Relaxed structures: AgCuF3

Films of AgCuF3 with (100) faces were cut to different thicknesses. Each has the bulk's composition, and bare surfaces. The in-plane lattice was held at the bulk's, and all atoms relaxed.

The (100) surface of AgCuF3 (Pnma), 5.5 Å film, spin-polarized, relaxed in PBEsol (doubtful: the cells may differ in a second way, such as a distortion that only some of them made, so their differences needn't come from the stated change):
20
Lattice="7.885 0 0 0 5.5237 0 0 0 18.1089" pbc="T T F"
F 0 1.672 6.787
F 3.943 1.672 6.787
F 1.971 0.002 7.62
F 5.914 0.002 7.622
Cu 0 0.052 7.634
Cu 3.943 0.052 7.634
Ag 1.971 2.657 7.684
Ag 5.914 2.658 7.684
F 0.001 3.901 8.399
F 3.942 3.901 8.399
F -0.001 1.14 9.71
F 3.943 1.14 9.71
Ag 1.971 5.42 10.425
Ag 5.914 5.419 10.425
Cu 0 2.814 10.475
F 1.971 2.764 10.487
Cu 3.942 2.814 10.475
F 5.914 2.764 10.489
F 0 4.434 11.322
F 3.942 4.434 11.322

The (100) surface of AgCuF3 (Pnma), 5.5 Å film, spin-polarized, relaxed in r2SCAN (doubtful):
20
Lattice="7.5798 0 0 0 5.7507 0 0 0 18.1089" pbc="T T F"
F 3.892 1.688 6.782
F 7.477 1.688 6.782
F 5.685 5.423 7.411
Ag 1.895 2.75 7.532
Cu 3.82 0.064 7.669
Cu 7.55 0.064 7.669
F 1.895 0.227 7.741
Ag 5.685 2.868 7.709
F 0.146 4.116 8.47
F 3.644 4.116 8.47
F 3.935 1.24 9.639
F 7.434 1.24 9.639
Cu 0.03 2.939 10.44
Cu 3.76 2.939 10.44
F 5.685 3.102 10.368
Ag 1.895 5.744 10.4
Ag 5.685 5.625 10.577
F 1.895 2.547 10.698
F 0.102 4.563 11.327
F 3.687 4.563 11.327

The (100) surface of AgCuF3 (Pnma), 8.3 Å film, spin-polarized, relaxed in PBEsol (doubtful: the cells may differ in a second way, such as a distortion that only some of them made, so their differences needn't come from the stated change):
30
Lattice="7.885 0 0 0 5.5237 0 0 0 20.8808" pbc="T T F"
F 0.012 1.465 6.759
F 3.93 1.465 6.759
F 5.914 5.278 7.527
Ag 1.971 2.453 7.643
F 1.971 5.296 7.615
Cu 3.958 5.368 7.625
Cu 7.87 5.368 7.625
Ag 5.914 2.411 7.705
F 3.958 3.722 8.47
F 7.87 3.722 8.47
F 4.136 1.093 9.568
F 7.691 1.093 9.568
Ag 1.971 0.059 10.244
F 1.971 2.568 10.295
Cu 0 2.762 10.44
Cu 3.943 2.762 10.44
F 5.914 2.955 10.586
Ag 5.914 5.465 10.637
F 0.194 4.43 11.312
F 3.749 4.43 11.312
F 0.015 1.802 12.411
F 3.927 1.802 12.411
Ag 1.971 3.112 13.176
Ag 5.914 3.071 13.238
Cu 0.015 0.155 13.256
Cu 3.927 0.155 13.256
F 5.914 0.228 13.266
F 1.971 0.246 13.354
F 3.955 4.058 14.122
F 7.873 4.058 14.122

The (100) surface of AgCuF3 (Pnma), 8.3 Å film, spin-polarized, relaxed in r2SCAN (doubtful):
30
Lattice="7.5798 0 0 0 5.7507 0 0 0 20.8808" pbc="T T F"
F 3.863 1.728 6.713
F 7.506 1.728 6.713
F 5.685 5.438 7.207
Ag 1.895 2.815 7.524
Cu 3.841 0.094 7.585
Cu 7.528 0.094 7.585
Ag 5.685 2.888 7.65
F 1.895 0.223 7.707
F 0.081 4.179 8.47
F 3.709 4.179 8.47
F 4.101 1.273 9.493
F 7.268 1.273 9.493
Ag 1.895 0.037 10.199
F 1.895 2.508 10.28
Cu 0 2.875 10.44
Cu 3.79 2.875 10.44
F 5.685 3.243 10.601
Ag 5.685 5.714 10.682
F 0.311 4.477 11.388
F 3.479 4.477 11.388
F 3.87 1.572 12.411
F 7.499 1.572 12.411
Ag 1.895 2.863 13.231
F 5.685 5.527 13.174
Cu 0.052 5.657 13.296
Cu 3.738 5.657 13.296
Ag 5.685 2.936 13.357
F 1.895 0.313 13.674
F 0.074 4.023 14.167
F 3.716 4.023 14.167

The (100) surface of AgCuF3 (Pnma), 11.1 Å film, spin-polarized, relaxed in PBEsol (doubtful: the cells may differ in a second way, such as a distortion that only some of them made, so their differences needn't come from the stated change):
40
Lattice="7.885 0 0 0 5.5237 0 0 0 23.6527" pbc="T T F"
F 3.947 1.579 6.744
F 7.881 1.579 6.744
F 1.971 5.413 7.577
F 5.914 5.392 7.571
Cu 3.944 5.482 7.616
Cu 7.883 5.482 7.616
Ag 1.971 2.545 7.661
Ag 5.914 2.548 7.674
F 0.011 3.842 8.479
F 3.931 3.842 8.479
F 3.965 1.173 9.535
F 7.862 1.173 9.535
Ag 1.971 0.102 10.387
Ag 5.914 0.088 10.432
F 1.971 2.839 10.425
Cu 3.944 2.855 10.432
F 5.914 2.911 10.415
Cu 7.884 2.855 10.432
F 0.026 4.53 11.353
F 3.916 4.53 11.353
F 3.969 1.768 12.3
F 7.859 1.768 12.3
Cu 0.001 0.093 13.221
F 1.971 0.149 13.237
Cu 3.941 0.093 13.221
F 5.914 0.077 13.228
Ag 1.971 2.85 13.221
Ag 5.914 2.864 13.266
F 0.023 3.935 14.117
F 3.92 3.935 14.117
F 3.954 1.08 15.174
F 7.874 1.08 15.174
Cu 0.002 2.72 16.037
Cu 3.941 2.72 16.037
Ag 1.971 5.31 15.978
Ag 5.914 5.307 15.992
F 1.971 2.63 16.082
F 5.914 2.651 16.076
F 0.004 4.341 16.909
F 3.938 4.341 16.909

The (100) surface of AgCuF3 (Pnma), 11.1 Å film, spin-polarized, relaxed in r2SCAN (doubtful):
40
Lattice="7.5798 0 0 0 5.7507 0 0 0 23.6527" pbc="T T F"
F 3.885 1.695 6.647
F 7.484 1.695 6.647
F 5.685 5.386 7.196
Ag 1.895 2.776 7.439
Cu 3.838 0.071 7.537
Cu 7.532 0.071 7.537
Ag 5.685 2.87 7.608
F 1.895 0.25 7.663
F 0.139 4.158 8.418
F 3.651 4.158 8.418
F 4.087 1.259 9.425
F 7.282 1.259 9.425
Ag 1.895 5.73 10.16
F 1.895 2.454 10.357
Cu 3.804 2.868 10.368
Cu 7.566 2.868 10.368
F 5.685 3.32 10.356
Ag 5.685 5.745 10.693
F 0.288 4.437 11.385
F 3.502 4.437 11.385
F 4.078 1.561 12.268
F 7.292 1.561 12.268
Ag 1.895 2.869 12.96
F 1.895 0.444 13.296
F 5.685 5.329 13.295
Cu 0.014 5.744 13.285
Cu 3.776 5.744 13.285
Ag 5.685 2.854 13.492
F 0.297 4.135 14.228
F 3.493 4.135 14.228
F 3.929 1.283 15.235
F 7.44 1.283 15.235
F 5.685 3.125 15.989
Ag 1.895 5.745 16.045
Cu 0.048 2.947 16.116
Cu 3.742 2.947 16.116
Ag 5.685 5.652 16.214
F 1.895 2.51 16.456
F 0.095 4.571 17.006
F 3.695 4.571 17.006
